Relaxed structures: Sn2Ge5Si

The amount of Ga in Sn2Ge5Si was varied, by putting it in place of one Ge atom (site 4 of 5) in cells of 32 and 8 atoms. In each cell the atoms and the lattice relaxed.

Ga substituting for Ge (site 4 of 5) in Sn2Ge5Si (P3m1), 5% Ga, relaxed in PBE (GPAW):
{"group": "P3m1", "cell": {"a": 8.395, "c": 13.82}, "sites": [["Ga", "1a", 0, 0, 0.345], ["Ge", "1b", "1/3", "2/3", 0.6702], ["Ge", "1b", "1/3", "2/3", 0.8499], ["Ge", "1c", "2/3", "1/3", 0.4], ["Ge", "1c", "2/3", "1/3", 0.9083], ["Ge", "3d", 0.0043, 0.5022, 0.3467], ["Ge", "3d", 0.1646, 0.3292, 0.4005], ["Ge", "3d", 0.167, 0.334, 0.9075], ["Ge", "3d", 0.3325, 0.1663, 0.6682], ["Ge", "3d", 0.3335, 0.1667, 0.8494], ["Si", "1c", "2/3", "1/3", 0.0842], ["Si", "3d", 0.1657, 0.3314, 0.0824], ["Sn", "1a", 0, 0, 0.152], ["Sn", "1c", "2/3", "1/3", 0.5942], ["Sn", "3d", 0.0015, 0.5008, 0.1506], ["Sn", "3d", 0.1678, 0.3357, 0.5935]]}

Ga substituting for Ge (site 4 of 5) in Sn2Ge5Si (P3m1), 20% Ga, relaxed in PBE (GPAW):
8
Lattice="2.0876 -3.6159 0 -4.1752 0 0 0 0 -13.9892" pbc="T T T"
Ge 0 0 -12.698
Ge -2.088 -1.205 -11.874
Ge -2.088 -1.205 -9.37
Sn 0 0 -8.268
Ge 0 0 -5.608
Ga 0 -2.411 -4.863
Sn 0 -2.411 -2.145
Si 0 0 -1.131
